Crystal record: Eu2Co3RuSi4 (C222)

This crystal was derived from EuRu2Si2 (I4/mmm) by replacing 75% of the Ru by Co in an ordered pattern.

Method
The geometry is from PBEsol (420 eV cutoff) under symmetry constraints. Values from the machine-learned potential SevenNet-l3i5 and r2SCAN follow a separate relaxation.

Computing times, on virtual CPUs of a shared AMD EPYC server
Method | k-points | One run
PBEsol | 6×6×6 | 2.2 min on 1 CPU
r2SCAN | 6×6×6 | 2.9 min on 1 CPU
SevenNet-l3i5 | n/a | under 1 s on 1 CPU
One run is the wall time to compute the 10-atom cell from scratch, at fixed geometry with those k-points, plus any analysis of its bands, orbitals and charges, which differs between methods.

PBEsol: Without U the 4f levels lie too near the Fermi level. r2SCAN: Without U the 4f levels lie too near the Fermi level. Bulk Eu2Co3RuSi4 was computed with parallel spins. At its relaxed geometry under PBEsol, the lower of two antiparallel starts ends within 15 meV per magnetic atom, so the true order is left open.

Properties
Formation energy (eV/atom): PBEsol gives −0.765, SevenNet-l3i5 gives −0.691, r2SCAN gives −0.655
Spin moment per atom (μB): PBEsol gives 1.36, r2SCAN gives 1.37
Volume per atom (Å³): PBEsol gives 15.33, SevenNet-l3i5 gives 16.04, r2SCAN gives 15.82
Bulk modulus (GPa): PBEsol gives 128, SevenNet-l3i5 gives 107, r2SCAN gives 108

It has no band gap in PBEsol, and the states at the Fermi level are mainly Eu f. The hybrid HSE06 in a DFT program has no result, as its electronic state failed the program's own checks.

Stability
At 0 K, PBEsol finds no imaginary vibration at the zone centre.

Structure
The crystal is orthorhombic (C222). Its primitive cell in POSCAR format:
Eu2Co3RuSi4
1.0
-1.9707 -1.9707 -4.9346
1.9707 1.9707 -4.9346
3.9414 -3.9414 0
Si Co Ru Eu
4 3 1 2
Direct
0.1273 0.1387 0.5063
0.6387 0.6273 0.9937
0.3613 0.3727 0.9937
0.8727 0.8613 0.5063
0.5 0 0.75
0 0.5 0.25
0 0.5 0.75
0.5 0 0.25
0 0 0.9998
0.5 0.5 0.5002